Relaxed structures: SrTiO3

One point defect at a time was put into SrTiO3: O vacancy; Sr vacancy. The perfect cell has 40 atoms. Its lattice was held, and the atoms relaxed.

A neutral Sr vacancy in SrTiO3 (Pm-3m), 40-atom cell, relaxed in r2SCAN (VASP):
{"group": "Pm-3m", "cell": {"a": 7.827}, "sites": [["O", "12i", 0, 0.2571, 0.2571], ["O", "12j", 0.2511, 0.2511, 0.5], ["Sr", "1b", 0.5, 0.5, 0.5], ["Sr", "3c", 0, 0.5, 0.5], ["Sr", "3d", 0, 0, 0.5], ["Ti", "8g", 0.2468, 0.2468, 0.2468]]}
